Crystal record: CaCuAgSi2 (I-4m2)

This crystal was built from CaPdAgSi2 (I-4m2) by replacing Pd by Cu.

Method
r2SCAN: meta-GGA DFT, gave the structure
PBEsol: plane-wave DFT, relaxed for itself

Computing times, on virtual CPUs of a shared AMD EPYC server
Method | k-points | One run
r2SCAN | 10×10×10 | 61 s on 1 CPU
PBEsol | 10×10×10 | 34 s on 1 CPU
HSE06 | 8×8×8 | 44 s on 4 CPUs
One run is the wall time to compute the 5-atom cell from scratch, at fixed geometry with those k-points, plus any analysis of its bands, orbitals and charges, which differs between methods.

The plasma energy is the unscreened one, from the bands' slopes on the Fermi surface, which was sampled on a fine grid of its own, and not on the k-mesh. It is not the plasmon's energy, which is shifted by transitions between bands. Among metals that have been measured, Drude fits to optical data mostly come within 10% of such values for simple and noble metals. They are up to about 40% lower for transition metals and their compounds, and lower still for strongly correlated ones. The mean over directions is a root mean square. The resistivity is only the part that phonons cause in a perfect, ordered crystal, by the Boltzmann equation with harmonic phonons and no thermal expansion. In tests, half of 74 compounds measured 1.1 to 2 times r2SCAN's value, or 1.2 to 2.1 times PBEsol's, in part from their defects. A quarter measured more, carbides often several times as much, and a few about a third less than was computed. The mean over directions is the inverse of the mean conductivity, and is near a polycrystal's value.

Structure
The crystal is tetragonal (I-4m2). Its primitive cell in JSON:
{"lattice_angstrom": [[0.0, -4.1458, 0.0], [-4.1458, 0.0, 0.0], [2.0729, -2.0729, -5.1139]], "species": ["Si", "Si", "Ca", "Cu", "Ag"], "fractional": [[0.3869, 0.6131, 0.2261], [0.6131, 0.3869, 0.7739], [0.0, 0.0, 0.0], [0.25, 0.25, 0.5], [0.75, 0.75, 0.5]]}

Properties
Method | Formation energy (eV/atom) | Volume per atom (Å³) | Resistivity from phonons at 300 K (mean over directions), in μΩ cm | Drude plasma energy (mean over directions), in eV
r2SCAN | −0.330 | 17.58 | 8.72 | 5.56
PBEsol | −0.371 | 17.17 | 8.33 | 5.54

It has no band gap in r2SCAN. It has none in HSE06 either.

Stability
At 0 K, r2SCAN finds no imaginary vibration in a supercell of 135 atoms.